Relaxed structures: TaWC

In TaWC, one C atom in 9 was replaced by B, O or Si. All runs used one cell of 27 atoms, in which the atoms and the lattice relaxed.

B substituting for C in TaWC (P3m1), 1 in 9, relaxed in r2SCAN:
{"group": "R3m", "cell": {"a": 9.266, "c": 14.315}, "sites": [["B", "3a", 0, 0, 0.6697], ["C", "3a", 0, 0, 0.0015], ["C", "3a", 0, 0, 0.3351], ["C", "18c", 0.0001, 0.3332, 0.6685], ["Ta", "9b", 0.2213, 0.4426, 0.2469], ["Ta", "9b", 0.222, 0.111, 0.248], ["Ta", "9b", 0.2221, 0.4442, 0.5814], ["W", "9b", 0.1077, 0.5539, 0.4182], ["W", "9b", 0.1109, 0.2218, 0.0833], ["W", "9b", 0.1109, 0.5555, 0.0832]]}

B substituting for C in TaWC (P3m1), 1 in 9, relaxed in PBEsol:
{"group": "R3m", "cell": {"a": 9.222, "c": 14.267}, "sites": [["B", "3a", 0, 0, 0.6697], ["C", "3a", 0, 0, 0.0016], ["C", "3a", 0, 0, 0.3352], ["C", "18c", 0.0001, 0.333, 0.6685], ["Ta", "9b", 0.2212, 0.4423, 0.2469], ["Ta", "9b", 0.222, 0.111, 0.2481], ["Ta", "9b", 0.2221, 0.4442, 0.5815], ["W", "9b", 0.1074, 0.5537, 0.4182], ["W", "9b", 0.1109, 0.5554, 0.083], ["W", "9b", 0.1109, 0.2218, 0.0831]]}

O substituting for C in TaWC (P3m1), 1 in 9, relaxed in r2SCAN:
{"group": "R3m", "cell": {"a": 9.285, "c": 14.228}, "sites": [["C", "3a", 0, 0, 0.0004], ["C", "3a", 0, 0, 0.3357], ["C", "18c", 0.0001, 0.3331, 0.002], ["O", "3a", 0, 0, 0.6606], ["Ta", "9b", 0.2198, 0.4396, 0.2478], ["Ta", "9b", 0.2219, 0.4438, 0.9138], ["Ta", "9b", 0.2222, 0.1111, 0.9147], ["W", "9b", 0.0955, 0.5478, 0.4212], ["W", "9b", 0.1108, 0.5554, 0.7495], ["W", "9b", 0.1108, 0.5554, 0.0834]]}

O substituting for C in TaWC (P3m1), 1 in 9, relaxed in PBEsol:
{"group": "R3m", "cell": {"a": 9.237, "c": 14.17}, "sites": [["C", "3a", 0, 0, 0.001], ["C", "3a", 0, 0, 0.3355], ["C", "18c", 0, 0.334, 0.6687], ["O", "3a", 0, 0, 0.6644], ["Ta", "9b", 0.2203, 0.4405, 0.248], ["Ta", "9b", 0.2219, 0.4439, 0.9142], ["Ta", "9b", 0.2222, 0.4443, 0.5815], ["W", "9b", 0.1011, 0.5506, 0.4189], ["W", "9b", 0.1107, 0.5554, 0.7497], ["W", "9b", 0.111, 0.5555, 0.0832]]}

Si substituting for C in TaWC (P3m1), 1 in 9, relaxed in r2SCAN:
{"group": "R3m", "cell": {"a": 9.376, "c": 14.352}, "sites": [["C", "3a", 0, 0, 0.3362], ["C", "3a", 0, 0, 0.9994], ["C", "18c", 0.0001, 0.3345, 0.6681], ["Si", "3a", 0, 0, 0.6746], ["Ta", "9b", 0.2153, 0.4307, 0.2424], ["Ta", "9b", 0.2203, 0.1101, 0.2493], ["Ta", "9b", 0.2219, 0.4438, 0.5816], ["W", "9b", 0.0876, 0.5438, 0.4231], ["W", "9b", 0.1102, 0.2203, 0.0819], ["W", "9b", 0.111, 0.2221, 0.4155]]}

Si substituting for C in TaWC (P3m1), 1 in 9, relaxed in PBEsol:
{"group": "R3m", "cell": {"a": 9.329, "c": 14.308}, "sites": [["C", "3a", 0, 0, 0.3364], ["C", "3a", 0, 0, 0.9994], ["C", "18c", 0.0001, 0.3343, 0.6681], ["Si", "3a", 0, 0, 0.6746], ["Ta", "9b", 0.2151, 0.4302, 0.2422], ["Ta", "9b", 0.2202, 0.1101, 0.2495], ["Ta", "9b", 0.2219, 0.4438, 0.5816], ["W", "9b", 0.087, 0.5435, 0.4232], ["W", "9b", 0.1101, 0.2203, 0.0816], ["W", "9b", 0.111, 0.5555, 0.082]]}
